Relaxed structures: SnSi6C

In SnSi6C, a fraction x of the Si atoms was replaced by Ge. Every composition used one cell of 8 atoms with 6 of these sites, and the atoms and the lattice relaxed.

SnSi6C (Pm), relaxed in SOGGA11 (VASP):
{"group": "Pm", "cell": {"a": 6.074, "b": 3.594, "c": 6.71, "beta": 90.04}, "sites": [["C", "1a", 0.942, 0, 0.1717], ["Si", "1a", 0.0617, 0, 0.9124], ["Si", "1a", 0.4395, 0, 0.8591], ["Si", "1a", 0.6264, 0, 0.1643], ["Si", "1b", 0.0486, 0.5, 0.2759], ["Si", "1b", 0.4419, 0.5, 0.3093], ["Si", "1b", 0.5078, 0.5, 0.6525], ["Sn", "1b", 0.9321, 0.5, 0.6549]]}

SnSi6C (Pm), relaxed in r2SCAN+SOC (our DFT code):
{"group": "Pm", "cell": {"a": 6.132, "b": 3.688, "c": 6.579, "beta": 90.15}, "sites": [["C", "1a", 0.94, 0, 0.169], ["Si", "1a", 0.0585, 0, 0.9016], ["Si", "1a", 0.4347, 0, 0.8533], ["Si", "1a", 0.6219, 0, 0.1651], ["Si", "1b", 0.0499, 0.5, 0.2804], ["Si", "1b", 0.4441, 0.5, 0.311], ["Si", "1b", 0.5186, 0.5, 0.6582], ["Sn", "1b", 0.9323, 0.5, 0.6615]]}

SnSi4Ge2C (Pm), relaxed in r2SCAN (our DFT code):
{"group": "Pm", "cell": {"a": 6.211, "b": 3.781, "c": 6.641, "beta": 90.13}, "sites": [["C", "1a", 0.9349, 0, 0.8394], ["Ge", "1a", 0.4306, 0, 0.1473], ["Ge", "1b", 0.0558, 0.5, 0.7148], ["Si", "1a", 0.0504, 0, 0.1024], ["Si", "1a", 0.6233, 0, 0.8332], ["Si", "1b", 0.4551, 0.5, 0.6878], ["Si", "1b", 0.5205, 0.5, 0.3429], ["Sn", "1b", 0.9294, 0.5, 0.3322]]}

SnSi4Ge2C (Pm), relaxed in PBEsol (our DFT code):
{"group": "Pm", "cell": {"a": 6.182, "b": 3.757, "c": 6.644, "beta": 90.07}, "sites": [["C", "1a", 0.9362, 0, 0.8372], ["Ge", "1a", 0.4319, 0, 0.1452], ["Ge", "1b", 0.0547, 0.5, 0.7174], ["Si", "1a", 0.0507, 0, 0.0996], ["Si", "1a", 0.6255, 0, 0.8322], ["Si", "1b", 0.4542, 0.5, 0.6896], ["Si", "1b", 0.5175, 0.5, 0.3448], ["Sn", "1b", 0.9293, 0.5, 0.3341]]}

SnSi4Ge2C (Pm), relaxed in HSE06 (our DFT code):
{"group": "Pm", "cell": {"a": 6.199, "b": 3.774, "c": 6.633, "beta": 90.02}, "sites": [["C", "1a", 0.9358, 0, 0.8382], ["Ge", "1a", 0.4307, 0, 0.1479], ["Ge", "1b", 0.0554, 0.5, 0.7139], ["Si", "1a", 0.0496, 0, 0.1023], ["Si", "1a", 0.6243, 0, 0.8337], ["Si", "1b", 0.4553, 0.5, 0.6891], ["Si", "1b", 0.5199, 0.5, 0.3439], ["Sn", "1b", 0.929, 0.5, 0.331]]}

SnSi2Ge4C (Pm), relaxed in PBEsol (our DFT code):
{"group": "Pm", "cell": {"a": 6.271, "b": 3.772, "c": 6.772, "beta": 90.19}, "sites": [["C", "1a", 0.9411, 0, 0.1695], ["Ge", "1a", 0.0606, 0, 0.8989], ["Ge", "1a", 0.6179, 0, 0.1648], ["Ge", "1b", 0.0521, 0.5, 0.2855], ["Ge", "1b", 0.5163, 0.5, 0.6564], ["Si", "1a", 0.4367, 0, 0.8521], ["Si", "1b", 0.4448, 0.5, 0.3111], ["Sn", "1b", 0.9305, 0.5, 0.6618]]}

SnSi2Ge4C (Pm), relaxed in SOGGA11 (VASP):
{"group": "Pm", "cell": {"a": 6.253, "b": 3.719, "c": 6.877, "beta": 90.14}, "sites": [["C", "1a", 0.9426, 0, 0.1718], ["Ge", "1a", 0.0629, 0, 0.9068], ["Ge", "1a", 0.6223, 0, 0.1637], ["Ge", "1b", 0.0519, 0.5, 0.282], ["Ge", "1b", 0.5078, 0.5, 0.6527], ["Si", "1a", 0.4392, 0, 0.8562], ["Si", "1b", 0.4437, 0.5, 0.3095], ["Sn", "1b", 0.9294, 0.5, 0.6574]]}

SnSi2Ge4C (Pm), relaxed in r2SCAN+SOC (our DFT code):
{"group": "Pm", "cell": {"a": 6.299, "b": 3.807, "c": 6.747, "beta": 90.12}, "sites": [["C", "1a", 0.9402, 0, 0.1676], ["Ge", "1a", 0.0594, 0, 0.8944], ["Ge", "1a", 0.6154, 0, 0.1645], ["Ge", "1b", 0.0531, 0.5, 0.2876], ["Ge", "1b", 0.5204, 0.5, 0.6589], ["Si", "1a", 0.4346, 0, 0.8499], ["Si", "1b", 0.4459, 0.5, 0.3132], ["Sn", "1b", 0.931, 0.5, 0.664]]}

SnSi2Ge4C (Pm), relaxed in HSE06 (our DFT code):
{"group": "Pm", "cell": {"a": 6.29, "b": 3.804, "c": 6.743, "beta": 90.23}, "sites": [["C", "1a", 0.9407, 0, 0.1682], ["Ge", "1a", 0.0588, 0, 0.8948], ["Ge", "1a", 0.6167, 0, 0.164], ["Ge", "1b", 0.0526, 0.5, 0.2883], ["Ge", "1b", 0.5196, 0.5, 0.6581], ["Si", "1a", 0.4347, 0, 0.8495], ["Si", "1b", 0.446, 0.5, 0.3119], ["Sn", "1b", 0.9308, 0.5, 0.6651]]}

SnSiGe5C (Pm), relaxed in PBEsol (our DFT code):
{"group": "Pm", "cell": {"a": 6.319, "b": 3.812, "c": 6.788, "beta": 90.29}, "sites": [["C", "1a", 0.9409, 0, 0.1673], ["Ge", "1a", 0.0616, 0, 0.8975], ["Ge", "1a", 0.6208, 0, 0.1608], ["Ge", "1b", 0.0461, 0.5, 0.2852], ["Ge", "1b", 0.4435, 0.5, 0.3109], ["Ge", "1b", 0.5198, 0.5, 0.6621], ["Si", "1a", 0.436, 0, 0.8522], ["Sn", "1b", 0.9314, 0.5, 0.664]]}

SnSiGe5C (Pm), relaxed in HSE06 (our DFT code):
{"group": "Pm", "cell": {"a": 6.333, "b": 3.83, "c": 6.78, "beta": 90.32}, "sites": [["C", "1a", 0.9403, 0, 0.1658], ["Ge", "1a", 0.0602, 0, 0.8945], ["Ge", "1a", 0.6194, 0, 0.1596], ["Ge", "1b", 0.0474, 0.5, 0.2885], ["Ge", "1b", 0.4449, 0.5, 0.3117], ["Ge", "1b", 0.5219, 0.5, 0.6632], ["Si", "1a", 0.4346, 0, 0.8501], ["Sn", "1b", 0.9313, 0.5, 0.6667]]}

SnGe6C (Pm), relaxed in r2SCAN (our DFT code):
{"group": "Pm", "cell": {"a": 6.375, "b": 3.861, "c": 6.83, "beta": 90.13}, "sites": [["C", "1a", 0.9403, 0, 0.1663], ["Ge", "1a", 0.0541, 0, 0.8941], ["Ge", "1a", 0.4336, 0, 0.8516], ["Ge", "1a", 0.6203, 0, 0.1651], ["Ge", "1b", 0.0492, 0.5, 0.2872], ["Ge", "1b", 0.4454, 0.5, 0.3121], ["Ge", "1b", 0.5252, 0.5, 0.6591], ["Sn", "1b", 0.9319, 0.5, 0.6647]]}

SnGe6C (Pm), relaxed in PBEsol (our DFT code):
{"group": "Pm", "cell": {"a": 6.353, "b": 3.846, "c": 6.826, "beta": 90.22}, "sites": [["C", "1a", 0.9415, 0, 0.1685], ["Ge", "1a", 0.0544, 0, 0.8968], ["Ge", "1a", 0.4349, 0, 0.8535], ["Ge", "1a", 0.623, 0, 0.1664], ["Ge", "1b", 0.0473, 0.5, 0.2843], ["Ge", "1b", 0.4438, 0.5, 0.3101], ["Ge", "1b", 0.5229, 0.5, 0.6575], ["Sn", "1b", 0.9322, 0.5, 0.6628]]}

SnGe6C (Pm), relaxed in SOGGA11 (VASP):
{"group": "Pm", "cell": {"a": 6.33, "b": 3.785, "c": 6.945, "beta": 90.28}, "sites": [["C", "1a", 0.9429, 0, 0.172], ["Ge", "1a", 0.0546, 0, 0.9066], ["Ge", "1a", 0.4359, 0, 0.8574], ["Ge", "1a", 0.627, 0, 0.1649], ["Ge", "1b", 0.0464, 0.5, 0.2806], ["Ge", "1b", 0.4421, 0.5, 0.308], ["Ge", "1b", 0.5173, 0.5, 0.6527], ["Sn", "1b", 0.9338, 0.5, 0.6577]]}

SnGe6C (Pm), relaxed in r2SCAN+SOC (our DFT code):
{"group": "Pm", "cell": {"a": 6.375, "b": 3.861, "c": 6.827, "beta": 90.13}, "sites": [["C", "1a", 0.9402, 0, 0.1662], ["Ge", "1a", 0.0541, 0, 0.894], ["Ge", "1a", 0.4336, 0, 0.8515], ["Ge", "1a", 0.6203, 0, 0.165], ["Ge", "1b", 0.0493, 0.5, 0.2873], ["Ge", "1b", 0.4454, 0.5, 0.3122], ["Ge", "1b", 0.5253, 0.5, 0.6591], ["Sn", "1b", 0.9318, 0.5, 0.6647]]}

SnGe6C (Pm), relaxed in HSE06 (our DFT code):
{"group": "Pm", "cell": {"a": 6.369, "b": 3.859, "c": 6.828, "beta": 90.23}, "sites": [["C", "1a", 0.9407, 0, 0.1669], ["Ge", "1a", 0.0536, 0, 0.8945], ["Ge", "1a", 0.4337, 0, 0.8511], ["Ge", "1a", 0.6215, 0, 0.1644], ["Ge", "1b", 0.0489, 0.5, 0.2882], ["Ge", "1b", 0.4457, 0.5, 0.3109], ["Ge", "1b", 0.5245, 0.5, 0.6583], ["Sn", "1b", 0.9315, 0.5, 0.6658]]}
